Relaxed structures: ZnSiP2

In ZnSiP2, one Si atom in 8 was replaced by B, In or Sn. All runs used one cell of 32 atoms, in which the atoms and the lattice relaxed.

B substituting for Si in ZnSiP2 (I-42d), 1 in 8, relaxed in r2SCAN:
{"group": "I-4", "cell": {"a": 7.53, "c": 20.788}, "sites": [["B", "2d", 0, 0.5, 0.75], ["P", "8g", 0.0064, 0.2446, 0.938], ["P", "8g", 0.0065, 0.7206, 0.6939], ["P", "8g", 0.0074, 0.744, 0.1877], ["P", "8g", 0.0098, 0.2385, 0.4347], ["Si", "2a", 0, 0, 0], ["Si", "2b", 0, 0, 0.5], ["Si", "2c", 0, 0.5, 0.25], ["Si", "8g", 0.243, 0.7443, 0.6279], ["Zn", "4e", 0, 0, 0.2528], ["Zn", "4f", 0, 0.5, 0.0032], ["Zn", "8g", 0.243, 0.2518, 0.6274]]}

B substituting for Si in ZnSiP2 (I-42d), 1 in 8, relaxed in PBEsol:
{"group": "I-4", "cell": {"a": 7.494, "c": 20.734}, "sites": [["B", "2d", 0, 0.5, 0.75], ["P", "8g", 0.0053, 0.246, 0.9381], ["P", "8g", 0.0055, 0.7204, 0.6944], ["P", "8g", 0.0061, 0.7454, 0.1877], ["P", "8g", 0.0089, 0.2392, 0.4345], ["Si", "2a", 0, 0, 0], ["Si", "2b", 0, 0, 0.5], ["Si", "2c", 0, 0.5, 0.25], ["Si", "8g", 0.2426, 0.744, 0.628], ["Zn", "4e", 0, 0, 0.2531], ["Zn", "4f", 0, 0.5, 0.0036], ["Zn", "8g", 0.2424, 0.2519, 0.6275]]}

In substituting for Si in ZnSiP2 (I-42d), 1 in 8, relaxed in r2SCAN:
{"group": "I-4", "cell": {"a": 7.614, "c": 21.348}, "sites": [["In", "2d", 0, 0.5, 0.75], ["P", "8g", 0.0073, 0.7619, 0.6798], ["P", "8g", 0.0076, 0.2493, 0.4418], ["P", "8g", 0.0086, 0.741, 0.1876], ["P", "8g", 0.0097, 0.2379, 0.936], ["Si", "2a", 0, 0, 0], ["Si", "2b", 0, 0, 0.5], ["Si", "2c", 0, 0.5, 0.25], ["Si", "8g", 0.2424, 0.253, 0.3769], ["Zn", "4e", 0, 0, 0.2498], ["Zn", "4f", 0, 0.5, 0.5057], ["Zn", "8g", 0.2448, 0.7453, 0.3775]]}

In substituting for Si in ZnSiP2 (I-42d), 1 in 8, relaxed in PBEsol:
{"group": "I-4", "cell": {"a": 7.577, "c": 21.291}, "sites": [["In", "2d", 0, 0.5, 0.75], ["P", "8g", 0.0056, 0.7629, 0.6799], ["P", "8g", 0.0069, 0.2507, 0.4419], ["P", "8g", 0.0076, 0.742, 0.1877], ["P", "8g", 0.0084, 0.2387, 0.9358], ["Si", "2a", 0, 0, 0], ["Si", "2b", 0, 0, 0.5], ["Si", "2c", 0, 0.5, 0.25], ["Si", "8g", 0.2424, 0.2529, 0.3767], ["Zn", "4e", 0, 0, 0.2496], ["Zn", "4f", 0, 0.5, 0.5061], ["Zn", "8g", 0.2442, 0.7446, 0.3776]]}

Sn substituting for Si in ZnSiP2 (I-42d), 1 in 8, relaxed in r2SCAN:
{"group": "I-4", "cell": {"a": 7.655, "c": 21.14}, "sites": [["P", "8g", 0.008, 0.2465, 0.4407], ["P", "8g", 0.0087, 0.7407, 0.1875], ["P", "8g", 0.0088, 0.7607, 0.681], ["P", "8g", 0.0098, 0.2384, 0.9366], ["Si", "2a", 0, 0, 0], ["Si", "2b", 0, 0, 0.5], ["Si", "2c", 0, 0.5, 0.25], ["Si", "8g", 0.2446, 0.2541, 0.3769], ["Sn", "2d", 0, 0.5, 0.75], ["Zn", "4e", 0, 0, 0.2497], ["Zn", "4f", 0, 0.5, 0.5041], ["Zn", "8g", 0.2455, 0.2534, 0.1228]]}

Sn substituting for Si in ZnSiP2 (I-42d), 1 in 8, relaxed in PBEsol:
{"group": "I-4", "cell": {"a": 7.621, "c": 21.082}, "sites": [["P", "8g", 0.0071, 0.2477, 0.4408], ["P", "8g", 0.0073, 0.7621, 0.6809], ["P", "8g", 0.0077, 0.7418, 0.1875], ["P", "8g", 0.0085, 0.2393, 0.9365], ["Si", "2a", 0, 0, 0], ["Si", "2b", 0, 0, 0.5], ["Si", "2c", 0, 0.5, 0.25], ["Si", "8g", 0.2447, 0.2541, 0.3769], ["Sn", "2d", 0, 0.5, 0.75], ["Zn", "4e", 0, 0, 0.2495], ["Zn", "4f", 0, 0.5, 0.5044], ["Zn", "8g", 0.2451, 0.2537, 0.1228]]}
